Relaxed structures: In3GaSe2S2

One point defect at a time was put into In3GaSe2S2: Se vacancy (site 2 of 2); In interstitial. The perfect cell has 32 atoms. Its lattice was held, and the atoms relaxed.

In3GaSe2S2 (P3m1), relaxed in PBE+D3(BJ) (VASP):
{"group": "P3m1", "cell": {"a": 3.881, "c": 16.216}, "sites": [["Ga", "1a", 0, 0, 0.4113], ["In", "1a", 0, 0, 0.5732], ["In", "1c", "2/3", "1/3", 0.0847], ["In", "1c", "2/3", "1/3", 0.9127], ["S", "1b", "1/3", "2/3", 0.8395], ["S", "1c", "2/3", "1/3", 0.352], ["Se", "1b", "1/3", "2/3", 0.1692], ["Se", "1c", "2/3", "1/3", 0.6574]]}

A neutral Se vacancy (site 2 of 2) in In3GaSe2S2 (P3m1), 32-atom cell, relaxed in PBE+D3(BJ) (VASP):
{"group": "P3m1", "cell": {"a": 7.762, "c": 16.216}, "sites": [["Ga", "1b", "1/3", "2/3", 0.586], ["Ga", "3d", 0.3278, 0.1639, 0.5868], ["In", "1a", 0, 0, 0.0872], ["In", "1a", 0, 0, 0.9151], ["In", "1b", "1/3", "2/3", 0.4245], ["In", "3d", 0.0008, 0.5004, 0.0897], ["In", "3d", 0.0009, 0.5004, 0.9173], ["In", "3d", 0.2942, 0.1471, 0.4225], ["S", "1a", 0, 0, 0.6509], ["S", "1c", "2/3", "1/3", 0.1619], ["S", "3d", 0.1655, 0.3309, 0.1629], ["S", "3d", 0.5002, 0.0003, 0.6442], ["Se", "1c", "2/3", "1/3", 0.8332], ["Se", "3d", 0.1674, 0.3348, 0.8319], ["Se", "3d", 0.5024, 0.0048, 0.3443]]}

A neutral In interstitial in In3GaSe2S2 (P3m1), 32-atom cell, relaxed in PBE+D3(BJ) (VASP):
{"group": "P3m1", "cell": {"a": 7.762, "c": 16.216}, "sites": [["Ga", "1b", "1/3", "2/3", 0.7396], ["Ga", "3d", 0.3309, 0.1655, 0.575], ["In", "1a", 0, 0, 0.0984], ["In", "1a", 0, 0, 0.9281], ["In", "1b", "1/3", "2/3", 0.3882], ["In", "1b", "1/3", "2/3", 0.5564], ["In", "3d", 0.001, 0.5005, 0.0818], ["In", "3d", 0.3312, 0.1656, 0.4133], ["In", "3d", 0.5028, 0.0056, 0.9111], ["S", "1a", 0, 0, 0.6356], ["S", "1c", "2/3", "1/3", 0.1525], ["S", "3d", 0.1721, 0.3442, 0.159], ["S", "3d", 0.5063, 0.0126, 0.6329], ["Se", "1a", 0, 0, 0.3274], ["Se", "1c", "2/3", "1/3", 0.8224], ["Se", "3d", 0.1598, 0.3196, 0.8299], ["Se", "3d", 0.5083, 0.0167, 0.3231]]}
